Relaxed structures: Hf3CN2

In Hf3CN2, one C atom in 4 was replaced by O or P. All runs used one cell of 24 atoms, in which the atoms and the lattice relaxed.

O substituting for C in Hf3CN2 (P-3m1), 1 in 4, relaxed in PBE (VASP):
{"group": "P-3m1", "cell": {"a": 6.47, "c": 7.883}, "sites": [["C", "3e", 0, 0.5, 0], ["Hf", "1b", 0, 0, 0.5], ["Hf", "2d", "1/3", "2/3", 0.8355], ["Hf", "3f", 0, 0.5, 0.5], ["Hf", "6i", 0.1726, 0.3451, 0.1678], ["N", "2d", "1/3", "2/3", 0.3369], ["N", "6i", 0.1646, 0.3292, 0.6633], ["O", "1a", 0, 0, 0]]}

P substituting for C in Hf3CN2 (P-3m1), 1 in 4, relaxed in PBE (VASP):
{"group": "P-3m1", "cell": {"a": 6.562, "c": 7.986}, "sites": [["C", "3e", 0, 0.5, 0], ["Hf", "1b", 0, 0, 0.5], ["Hf", "2d", "1/3", "2/3", 0.8368], ["Hf", "3f", 0, 0.5, 0.5], ["Hf", "6i", 0.1763, 0.3526, 0.174], ["N", "2d", "1/3", "2/3", 0.3456], ["N", "6i", 0.1666, 0.3332, 0.6591], ["P", "1a", 0, 0, 0]]}
